Relaxed structures: ScCu

In ScCu, a fraction x of the Cu atoms was replaced by Al. Every composition used one cell of 8 atoms with 4 of these sites, and the atoms and the lattice relaxed.

Sc4AlCu3 (Im-3m), relaxed in PBE:
{"group": "Im-3m", "cell": {"a": 6.601}, "sites": [["Al", "2a", 0, 0, 0], ["Cu", "6b", 0, 0, 0.5], ["Sc", "8c", 0.25, 0.25, 0.25]]}

Sc2AlCu (P4/mmm), relaxed in PBE:
{"group": "P4/mmm", "cell": {"a": 4.722, "c": 3.338}, "sites": [["Al", "1a", 0, 0, 0], ["Cu", "1c", 0.5, 0.5, 0], ["Sc", "2e", 0, 0.5, 0.5]]}
